Crystal record: Sc3GaAl2N6 (Amm2)

The starting structure is that of AlN (P6_3/mmc), with 1/2 of the Al replaced by Sc and 1/6 of the Al replaced by Ga in one ordered arrangement.

How was it computed?
VASP relaxed the cell in r2SCAN, with PBE PAW potentials (N, Al, Sc_sv, Ga_d), a 520 eV cutoff, Gaussian smearing of 0.02 eV. A copy was also relaxed with PBEsol (Quantum ESPRESSO) and the machine-learned potential PET-OMat-S+D3(BJ).

Computing times, on virtual CPUs of a shared Intel Xeon server
Method | k-points | One run
r2SCAN (VASP) | 7×6×7 | not given
PBEsol (Quantum ESPRESSO) | 7×6×7 | 2.9 min on 8 CPUs
LAK (VASP) | 7×6×7 | not given
PET-OMat-S+D3(BJ) | n/a | under 1 s on 1 CPU
One run is the wall time to compute the 12-atom cell from scratch, at fixed geometry with those k-points, plus any analysis of its bands, orbitals and charges, which differs between methods.

A machine-learned potential finds that this structure, once disturbed, distorts and gains at least 10 meV per atom.

Where are the atoms?
The crystal is orthorhombic (Amm2). Its primitive cell in extended XYZ format, in Å:
12
Lattice="-3.4641 0 0 0 0 4.4334 1.7321 9.2735 0" pbc="T T T"
N -1.732 7.153 0
N 0 8.191 2.217
N 0 3.983 0
N -1.732 5.079 2.217
N -1.732 1.175 0
N 0 2.24 2.217
Al 0 4.112 2.217
Al 0 2.127 0
Sc 0 8.248 0
Sc -1.732 5.08 0
Sc -1.732 1.126 2.217
Ga -1.732 7.125 2.217

What does the calculation predict?
Property | r2SCAN | PBEsol | PET-OMat-S+D3(BJ)
Band gap (eV) | 1.98 | 1.54 | n/a
Formation energy (eV/atom) | −1.544 | −1.429 | −1.452
Volume per atom (Å³) | 11.87 | 11.71 | 11.80
Harmonic-mean electron mass (m_e) | 0.656 | 0.621 | n/a
Harmonic-mean hole mass (m_e) | 0.42 | 0.41 | n/a

In r2SCAN the gap is indirect; the valence edge is mainly N p; the conduction edge is mainly Sc d.

What is known of its stability?
At 0 K, PET-OMat-S+D3(BJ) finds it unstable, with imaginary vibration at the zone centre (down to 188i cm⁻¹).